Tetragonal LuInV2O8 from first principles

This crystal was modelled from LuVO4 (I41/amd) by replacing 50% of the Lu by In in an ordered pattern.

The geometry is from r2SCAN (our DFT code, 500 eV cutoff) under symmetry constraints. Values from the hybrid HSE06 (our DFT code) and PBEsol (our DFT code) follow a separate relaxation.

Computing times, on virtual CPUs of a shared AMD EPYC server
Method | k-points | One run
r2SCAN (our DFT code) | 6×6×6 | 78 s on 1 CPU
PBEsol (our DFT code) | 6×6×6 | 48 s on 1 CPU
MS-B86bl (VASP) | 6×6×6 | not given
r2SCAN+rVV10 (our DFT code) | 6×6×6 | 52 s on 1 CPU
HSE06 (our DFT code) | 3×3×3 | 81 s on 1 CPU
B3LYP+SOC (our DFT code) | 3×3×3 | 4.3 min on 8 CPUs
PBEsol+DMFT (w2dynamics) | 8×8×8 | not given
One run is the wall time to compute the 12-atom cell from scratch, at fixed geometry with those k-points, plus any analysis of its bands, orbitals and charges, which differs between methods. Semilocal runs correct the energies, forces and stresses of HSE06 (our DFT code) and B3LYP+SOC (our DFT code) for a coarse k-mesh, and a single run's time leaves them out. DMFT's k-points and times are for primitive cells, which can have fewer atoms, and one run covers its bands and all the iterations of its loop.

The HSE06 k-mesh is coarse, which can put its gap about 0.05 eV off.

The crystal is tetragonal (I-4m2). Its primitive cell in POSCAR format:
LuInV2O8
1.0
-3.4626 3.4626 3.1239
3.4626 -3.4626 3.1239
3.4626 3.4626 -3.1239
O V In Lu
8 2 1 1
Direct
0.135 0.3255 0.8094
0.613 0.9231 0.6899
0.0769 0.7669 0.6899
0.6745 0.4839 0.8094
0.5161 0.3255 0.1906
0.2331 0.9231 0.3101
0.0769 0.387 0.3101
0.6745 0.865 0.1906
0.5 0.5 0
0.25 0.75 0.5
0.75 0.25 0.5
0 0 0

Lu has 8 O at 2.20 to 2.42 Å; V has 4 O at 1.70 to 1.71 Å; In has 8 O at 2.19 to 2.43 Å.

Property | r2SCAN | HSE06 | PBEsol
Band gap (eV) | 3.09 | 4.28 | 2.59
Formation energy (eV/atom) | −2.730 | −2.571 | −2.530
Volume per atom (Å³) | 12.49 | 12.48 | 12.42
Mean static permittivity | 14.0 | n/a | 14.5
Harmonic-mean electron mass (m_e) | 2.136 | 1.932 | 1.832
Harmonic-mean hole mass (m_e) | 5.33 | 4.21 | 4.91

In r2SCAN the gap is direct; the valence edge is mainly O p; the conduction edge is mainly V d and In s. Dynamical mean-field theory (PBEsol+DMFT in w2dynamics; U = 5.8 eV and J = 0.64 eV on V d; a static U of 8 eV on O p; no 4f states) describes the paramagnet at 600 K. Such results depend on U and J, and a gap is typically 0.6 eV off. The paramagnet is an insulator, whose states are 1% V d just below the gap and 74% just above. It has a gap of about 3.7 eV and no large unscreened d moment.

At 0 K, r2SCAN finds no imaginary vibration at the zone centre, though PBEsol finds it unstable against strain.